Relaxed structures: WSi2

A uniaxial stress strained WSi2 along [0001]. Positive strain is tensile. The atoms and the rest of the lattice relaxed, so that the only stress is the imposed one.

WSi2 (P6222), relaxed in r2SCAN (VASP):
{"group": "P6_222", "cell": {"a": 4.582, "c": 6.611}, "sites": [["Si", "6i", 0.1635, 0.327, 0], ["W", "3c", 0, 0.5, "2/3"]]}

WSi2 (P6222), relaxed in LDA (Quantum ESPRESSO):
{"group": "P6_222", "cell": {"a": 4.551, "c": 6.566}, "sites": [["Si", "6i", 0.1638, 0.3277, 0], ["W", "3c", 0, 0.5, "2/3"]]}

WSi2 (P6222), relaxed in vdW-DF3-opt1 (Quantum ESPRESSO):
{"group": "P6_222", "cell": {"a": 4.607, "c": 6.634}, "sites": [["Si", "6i", 0.1639, 0.3278, 0], ["W", "3c", 0, 0.5, "2/3"]]}

WSi2 (P6222), relaxed in SCAN (VASP):
{"group": "P6_222", "cell": {"a": 4.56, "c": 6.591}, "sites": [["Si", "6i", 0.1635, 0.3269, 0], ["W", "3c", 0, 0.5, "2/3"]]}

WSi2 (P6222), -1% uniaxial strain along [0001], relaxed in r2SCAN (VASP):
{"group": "P6_222", "cell": {"a": 4.595, "c": 6.545}, "sites": [["Si", "6i", 0.1633, 0.3267, 0], ["W", "3c", 0, 0.5, "2/3"]]}

WSi2 (P6222), -1% uniaxial strain along [0001], relaxed in PBEsol (GPAW):
{"group": "P6_222", "cell": {"a": 4.596, "c": 6.544}, "sites": [["Si", "6i", 0.1637, 0.3273, 0], ["W", "3c", 0, 0.5, "2/3"]]}

WSi2 (P6222), -1% uniaxial strain along [0001], relaxed in LDA (Quantum ESPRESSO):
{"group": "P6_222", "cell": {"a": 4.563, "c": 6.501}, "sites": [["Si", "6i", 0.1637, 0.3273, 0], ["W", "3c", 0, 0.5, "2/3"]]}

WSi2 (P6222), -1% uniaxial strain along [0001], relaxed in vdW-DF3-opt1 (Quantum ESPRESSO):
{"group": "P6_222", "cell": {"a": 4.62, "c": 6.566}, "sites": [["Si", "6i", 0.1637, 0.3275, 0], ["W", "3c", 0, 0.5, "2/3"]]}

WSi2 (P6222), -1% uniaxial strain along [0001], relaxed in SCAN (VASP):
{"group": "P6_222", "cell": {"a": 4.573, "c": 6.525}, "sites": [["Si", "6i", 0.1633, 0.3267, 0], ["W", "3c", 0, 0.5, "2/3"]]}

WSi2 (P6222), +1% uniaxial strain along [0001], relaxed in r2SCAN (VASP):
{"group": "P6_222", "cell": {"a": 4.569, "c": 6.678}, "sites": [["Si", "6i", 0.1637, 0.3273, 0], ["W", "3c", 0, 0.5, "2/3"]]}

WSi2 (P6222), +1% uniaxial strain along [0001], relaxed in PBEsol (GPAW):
{"group": "P6_222", "cell": {"a": 4.57, "c": 6.676}, "sites": [["Si", "6i", 0.164, 0.3279, 0], ["W", "3c", 0, 0.5, "2/3"]]}

WSi2 (P6222), +1% uniaxial strain along [0001], relaxed in LDA (Quantum ESPRESSO):
{"group": "P6_222", "cell": {"a": 4.538, "c": 6.632}, "sites": [["Si", "6i", 0.164, 0.328, 0], ["W", "3c", 0, 0.5, "2/3"]]}

WSi2 (P6222), +1% uniaxial strain along [0001], relaxed in vdW-DF3-opt1 (Quantum ESPRESSO):
{"group": "P6_222", "cell": {"a": 4.594, "c": 6.699}, "sites": [["Si", "6i", 0.164, 0.3281, 0], ["W", "3c", 0, 0.5, "2/3"]]}

WSi2 (P6222), +1% uniaxial strain along [0001], relaxed in SCAN (VASP):
{"group": "P6_222", "cell": {"a": 4.548, "c": 6.657}, "sites": [["Si", "6i", 0.1636, 0.3272, 0], ["W", "3c", 0, 0.5, "2/3"]]}

WSi2 (P6222), +2% uniaxial strain along [0001], relaxed in r2SCAN (VASP):
{"group": "P6_222", "cell": {"a": 4.557, "c": 6.744}, "sites": [["Si", "6i", 0.1638, 0.3276, 0], ["W", "3c", 0, 0.5, "2/3"]]}

WSi2 (P6222), +2% uniaxial strain along [0001], relaxed in PBEsol (GPAW):
{"group": "P6_222", "cell": {"a": 4.558, "c": 6.743}, "sites": [["Si", "6i", 0.1641, 0.3282, 0], ["W", "3c", 0, 0.5, "2/3"]]}

WSi2 (P6222), +2% uniaxial strain along [0001], relaxed in LDA (Quantum ESPRESSO):
{"group": "P6_222", "cell": {"a": 4.526, "c": 6.698}, "sites": [["Si", "6i", 0.1641, 0.3282, 0], ["W", "3c", 0, 0.5, "2/3"]]}

WSi2 (P6222), +2% uniaxial strain along [0001], relaxed in vdW-DF3-opt1 (Quantum ESPRESSO):
{"group": "P6_222", "cell": {"a": 4.582, "c": 6.765}, "sites": [["Si", "6i", 0.1642, 0.3283, 0], ["W", "3c", 0, 0.5, "2/3"]]}

WSi2 (P6222), +2% uniaxial strain along [0001], relaxed in SCAN (VASP):
{"group": "P6_222", "cell": {"a": 4.536, "c": 6.723}, "sites": [["Si", "6i", 0.1637, 0.3274, 0], ["W", "3c", 0, 0.5, "2/3"]]}

WSi2 (P6222), +2% uniaxial strain along [0001], other dimensions held, relaxed in r2SCAN (VASP):
{"group": "P6_222", "cell": {"a": 4.582, "c": 6.744}, "sites": [["Si", "6i", 0.1638, 0.3276, 0], ["W", "3c", 0, 0.5, "2/3"]]}

WSi2 (P6222), +2% uniaxial strain along [0001], other dimensions held, relaxed in PBEsol (GPAW):
{"group": "P6_222", "cell": {"a": 4.583, "c": 6.743}, "sites": [["Si", "6i", 0.1641, 0.3282, 0], ["W", "3c", 0, 0.5, "2/3"]]}

WSi2 (P6222), +2% uniaxial strain along [0001], other dimensions held, relaxed in LDA (Quantum ESPRESSO):
{"group": "P6_222", "cell": {"a": 4.55, "c": 6.698}, "sites": [["Si", "6i", 0.1641, 0.3282, 0], ["W", "3c", 0, 0.5, "2/3"]]}

WSi2 (P6222), +2% uniaxial strain along [0001], other dimensions held, relaxed in vdW-DF3-opt1 (Quantum ESPRESSO):
{"group": "P6_222", "cell": {"a": 4.607, "c": 6.765}, "sites": [["Si", "6i", 0.1642, 0.3284, 0], ["W", "3c", 0, 0.5, "2/3"]]}

WSi2 (P6222), +2% uniaxial strain along [0001], other dimensions held, relaxed in SCAN (VASP):
{"group": "P6_222", "cell": {"a": 4.56, "c": 6.723}, "sites": [["Si", "6i", 0.1637, 0.3274, 0], ["W", "3c", 0, 0.5, "2/3"]]}
